Relaxed structures: In2Ga5Sb7

In In2Ga5Sb7, every Sb atom was replaced by N, P or As. Each began in the structure of In2Ga5Sb7, and the atoms and the lattice relaxed within its symmetry.

In2Ga5Sb7 (R3m), relaxed in HSEsol:
{"group": "R3m", "cell": {"a": 4.375, "c": 75.233}, "sites": [["Ga", "3a", 0, 0, 0.2857], ["Ga", "3a", 0, 0, 0.5728], ["Ga", "3a", 0, 0, 0.7115], ["Ga", "3a", 0, 0, 0.8599], ["Ga", "3a", 0, 0, 0.9986], ["In", "3a", 0, 0, 0.1443], ["In", "3a", 0, 0, 0.4266], ["Sb", "3a", 0, 0, 0.1074], ["Sb", "3a", 0, 0, 0.2507], ["Sb", "3a", 0, 0, 0.3894], ["Sb", "3a", 0, 0, 0.5378], ["Sb", "3a", 0, 0, 0.6765], ["Sb", "3a", 0, 0, 0.825], ["Sb", "3a", 0, 0, 0.9636]]}

In2Ga5N7 (R3m), relaxed in HSE06:
{"group": "R3m", "cell": {"a": 3.274, "c": 56.58}, "sites": [["Ga", "3a", 0, 0, 0.0024], ["Ga", "3a", 0, 0, 0.1386], ["Ga", "3a", 0, 0, 0.2904], ["Ga", "3a", 0, 0, 0.4266], ["Ga", "3a", 0, 0, 0.7145], ["In", "3a", 0, 0, 0.5744], ["In", "3a", 0, 0, 0.8545], ["N", "3a", 0, 0, 0.0368], ["N", "3a", 0, 0, 0.1725], ["N", "3a", 0, 0, 0.3247], ["N", "3a", 0, 0, 0.4609], ["N", "3a", 0, 0, 0.6127], ["N", "3a", 0, 0, 0.7488], ["N", "3a", 0, 0, 0.8922]]}

In2Ga5N7 (R3m), relaxed in HSEsol:
{"group": "R3m", "cell": {"a": 3.249, "c": 56.187}, "sites": [["Ga", "3a", 0, 0, 0.2855], ["Ga", "3a", 0, 0, 0.5735], ["Ga", "3a", 0, 0, 0.7096], ["Ga", "3a", 0, 0, 0.8615], ["Ga", "3a", 0, 0, 0.9976], ["In", "3a", 0, 0, 0.1455], ["In", "3a", 0, 0, 0.4255], ["N", "3a", 0, 0, 0.1078], ["N", "3a", 0, 0, 0.2512], ["N", "3a", 0, 0, 0.3873], ["N", "3a", 0, 0, 0.5391], ["N", "3a", 0, 0, 0.6753], ["N", "3a", 0, 0, 0.8275], ["N", "3a", 0, 0, 0.9632]]}

In2Ga5P7 (R3m), relaxed in HSE06:
{"group": "R3m", "cell": {"a": 3.949, "c": 68.024}, "sites": [["Ga", "3a", 0, 0, 0.0017], ["Ga", "3a", 0, 0, 0.1396], ["Ga", "3a", 0, 0, 0.2891], ["Ga", "3a", 0, 0, 0.427], ["Ga", "3a", 0, 0, 0.7143], ["In", "3a", 0, 0, 0.5737], ["In", "3a", 0, 0, 0.8553], ["P", "3a", 0, 0, 0.0365], ["P", "3a", 0, 0, 0.1742], ["P", "3a", 0, 0, 0.3239], ["P", "3a", 0, 0, 0.4618], ["P", "3a", 0, 0, 0.6112], ["P", "3a", 0, 0, 0.7492], ["P", "3a", 0, 0, 0.8925]]}

In2Ga5P7 (R3m), relaxed in HSEsol:
{"group": "R3m", "cell": {"a": 3.916, "c": 67.461}, "sites": [["Ga", "3a", 0, 0, 0.0017], ["Ga", "3a", 0, 0, 0.1395], ["Ga", "3a", 0, 0, 0.2891], ["Ga", "3a", 0, 0, 0.4269], ["Ga", "3a", 0, 0, 0.7143], ["In", "3a", 0, 0, 0.5738], ["In", "3a", 0, 0, 0.8553], ["P", "3a", 0, 0, 0.0365], ["P", "3a", 0, 0, 0.1742], ["P", "3a", 0, 0, 0.3239], ["P", "3a", 0, 0, 0.4618], ["P", "3a", 0, 0, 0.6113], ["P", "3a", 0, 0, 0.7491], ["P", "3a", 0, 0, 0.8925]]}

In2Ga5As7 (R3m), relaxed in HSE06:
{"group": "R3m", "cell": {"a": 4.102, "c": 70.607}, "sites": [["As", "3a", 0, 0, 0.0365], ["As", "3a", 0, 0, 0.1745], ["As", "3a", 0, 0, 0.3237], ["As", "3a", 0, 0, 0.462], ["As", "3a", 0, 0, 0.6109], ["As", "3a", 0, 0, 0.7492], ["As", "3a", 0, 0, 0.8926], ["Ga", "3a", 0, 0, 0.0016], ["Ga", "3a", 0, 0, 0.1398], ["Ga", "3a", 0, 0, 0.2888], ["Ga", "3a", 0, 0, 0.4271], ["Ga", "3a", 0, 0, 0.7143], ["In", "3a", 0, 0, 0.5736], ["In", "3a", 0, 0, 0.8554]]}

In2Ga5As7 (R3m), relaxed in HSEsol:
{"group": "R3m", "cell": {"a": 4.062, "c": 69.914}, "sites": [["As", "3a", 0, 0, 0.1074], ["As", "3a", 0, 0, 0.2508], ["As", "3a", 0, 0, 0.389], ["As", "3a", 0, 0, 0.538], ["As", "3a", 0, 0, 0.6762], ["As", "3a", 0, 0, 0.8255], ["As", "3a", 0, 0, 0.9635], ["Ga", "3a", 0, 0, 0.2857], ["Ga", "3a", 0, 0, 0.573], ["Ga", "3a", 0, 0, 0.7112], ["Ga", "3a", 0, 0, 0.8603], ["Ga", "3a", 0, 0, 0.9984], ["In", "3a", 0, 0, 0.1446], ["In", "3a", 0, 0, 0.4264]]}
